Computed properties of TaNb3Au8 (Immm)

TaNb3Au8 was built from NbAu2 (P6/mmm) by replacing 25% of the Nb by Ta in an ordered pattern.

The DFT code relaxed the cell in r2SCAN, with the DFT code's soft PAW datasets, plane waves to 500 eV, Gaussian smearing of 0.1 eV. A copy was also relaxed with the hybrid HSE06, PBEsol and the machine-learned potential PET-OMat-S.

Computing times, on virtual CPUs of a shared AMD EPYC server
Method | k-points | One run
r2SCAN | 7×7×7 | 3.2 min on 1 CPU
PBEsol | 7×7×7 | 1.9 min on 1 CPU
HSE06 | 7×7×7 | 2 min on 16 CPUs
HSE12s | 7×7×7 | 1.7 min on 16 CPUs
PET-OMat-S | n/a | under 1 s on 1 CPU
One run is the wall time to compute the 12-atom cell from scratch, at fixed geometry with those k-points, plus any analysis of its bands, orbitals and charges, which differs between methods.

HSE06 tends to make a metal's bands too wide and its moments too large, so a GGA is often nearer to measurement. The density of states is a broadened average over interpolated bands, and can be 20% or more from the value at the Fermi level itself.

The crystal is orthorhombic (Immm). Its primitive cell in POSCAR format:
TaNb3Au8
1.0
4.6571 0 0
-2.3286 4.0343 5.4861
-2.3286 -4.0343 5.4861
Ta Nb Au
1 3 8
Direct
0 0 0
0.2511 0.2511 0.2511
0.5 0.5 0.5
0.7489 0.7489 0.7489
0.1251 0.4581 0.7921
0.3753 0.709 0.0416
0.6247 0.9584 0.291
0.8749 0.2079 0.5419
0.6247 0.291 0.9584
0.8749 0.5419 0.2079
0.1251 0.7921 0.4581
0.3753 0.0416 0.709

Property | r2SCAN | HSE06 | PBEsol | PET-OMat-S
Formation energy (eV/atom) | −0.144 | −0.121 | −0.184 | −0.137
Volume per atom (Å³) | 17.18 | 17.08 | 16.81 | 17.47
Bulk modulus (GPa) | 199 | n/a | 210 | 182
Density of states within 0.4 eV of E_F (states/eV per atom) | 0.33 | 0.24 | 0.35 | n/a
Shear modulus (GPa) | 70 | n/a | 76 | 66
Debye temperature from elasticity (K) | 268 | n/a | 279 | 260

It has no band gap in r2SCAN. It has none in HSE06 or HSE12s either.

At 0 K, PBEsol finds no imaginary vibration at the zone centre.